Relaxed structures: Li6GeWS8

In Li6GeWS8, every Ge atom was replaced by Si or Sn. Each began in the structure of Li6GeWS8, and the atoms and the lattice relaxed within its symmetry.

Li6SiWS8 (P-42m), relaxed in PBE:
{"group": "P-42m", "cell": {"a": 6.055, "c": 11.93}, "sites": [["Li", "2e", 0, 0.5, 0], ["Li", "2f", 0, 0.5, 0.5], ["Li", "2g", 0, 0, 0.2716], ["S", "4n", 0.2056, 0.2056, 0.3966], ["S", "4n", 0.2123, 0.2123, 0.8937], ["Si", "1c", 0, 0, 0.5], ["W", "1a", 0, 0, 0]]}

Li6SnWS8 (P-42m), held on the lattice of Li6GeWS8, relaxed in PBE:
{"group": "P-42m", "cell": {"a": 6.072, "c": 11.953}, "sites": [["Li", "2e", 0, 0.5, 0], ["Li", "2f", 0, 0.5, 0.5], ["Li", "2g", 0, 0, 0.2662], ["S", "4n", 0.2114, 0.2114, 0.8939], ["S", "4n", 0.226, 0.226, 0.3809], ["Sn", "1c", 0, 0, 0.5], ["W", "1a", 0, 0, 0]]}
